Ba3SrRhAu (Pmm2)

Ba3SrRhAu was modelled from Sr2Rh (Fm-3m) by making a 1 + 1 superlattice of Rh and Au (110) planes, then replacing 75% of the Sr by Ba in an ordered pattern.

Structure relaxed by r2SCAN in the program VASP. Relaxed separately: PBEsol (Quantum ESPRESSO) and the machine-learned potential PET-OMat-S.

Computing times, on virtual CPUs of a shared AMD EPYC server
Method | k-points | One run
r2SCAN (VASP) | 8×8×5 | not given
r2SCAN (GPAW) | 8×8×5 | 6.8 min on 8 CPUs
PBEsol (Quantum ESPRESSO) | 8×8×5 | not given
HSE06 (VASP) | 4×4×3 | not given
PET-OMat-S | n/a | under 1 s on 1 CPU
One run is the wall time to compute the 6-atom cell from scratch, at fixed geometry with those k-points, plus any analysis of its bands, orbitals and charges, which differs between methods.

A machine-learned potential finds that this structure, once disturbed, distorts and gains at least 21 meV per atom.

Orthorhombic, Pmm2 (No. 25), with a = 5.313 Å, b = 5.501 Å, c = 7.748 Å
Ba 1b (0, 1/2, 0.241), 1b (0, 1/2, 0.719), 1c (1/2, 0, 0.286)
Sr 1c (1/2, 0, 0.759)
Au 1a (0, 0, 0.994)
Rh 1d (1/2, 1/2, 0.501)

Method | Formation energy (eV/atom) | Volume per atom (Å³)
r2SCAN | −0.385 | 37.74
PBEsol | −0.295 | 35.99
PET-OMat-S | −0.321 | 39.40

It has no band gap in r2SCAN.

At 0 K, PET-OMat-S finds almost no stiffness against one strain.